Trigonal AgSbGa2S5 from first principles

The starting structure is that of Mn2Ga2S5 (P-3m1), with Mn replaced by equal parts of Ag and Sb in one ordered arrangement.

How was it computed?
rev-vdW-DF2: plane-wave DFT (VASP), gave the structure
PET-OMat-S+D3(BJ): machine-learned potential, relaxed for itself

Computing times, on virtual CPUs of a shared Intel Xeon server
Method | k-points | One run
rev-vdW-DF2 (VASP) | 8×8×2 | 96 s on 2 CPUs
r2SCAN+D3(BJ) (VASP) | 8×8×2 | 4.9 min on 1 CPU
PET-OMat-S+D3(BJ) | n/a | under 1 s on 1 CPU
One run is the wall time to compute the 9-atom cell from scratch, at fixed geometry with those k-points, plus any analysis of its bands, orbitals and charges, which differs between methods.

The formation energy's elemental references include the S8 molecule.

What does the calculation predict?
Property | rev-vdW-DF2 | PET-OMat-S+D3(BJ)
Formation energy (eV/atom) | −0.469 | −0.467
Volume per atom (Å³) | 22.03 | 21.81

It has no band gap in rev-vdW-DF2.

What is known of its stability?
At 0 K, PET-OMat-S+D3(BJ) finds it unstable against strain.

Where are the atoms?
data_AgSbGa2S5
_symmetry_space_group_name_H-M 'P3m1'
_symmetry_Int_Tables_number 156
_cell_length_a 3.818
_cell_length_b 3.818
_cell_length_c 15.707
_cell_angle_alpha 90
_cell_angle_beta 90
_cell_angle_gamma 120
loop_
_atom_site_label
_atom_site_fract_x
_atom_site_fract_y
_atom_site_fract_z
S1 0 0 0.4932
S2 0.3333 0.6667 0.7059
S3 0.6667 0.3333 0.304
S4 0.3333 0.6667 0.1014
S5 0.6667 0.3333 0.9082
Ga1 0.3333 0.6667 0.8496
Ga2 0.6667 0.3333 0.164
Ag1 0.3333 0.6667 0.3786
Sb1 0.6667 0.3333 0.5951

Ga has 4 S at 2.20 to 2.41 Å; Ag has 6 S at 2.50 to 2.85 Å; Sb has 6 S at 2.72 to 2.81 Å.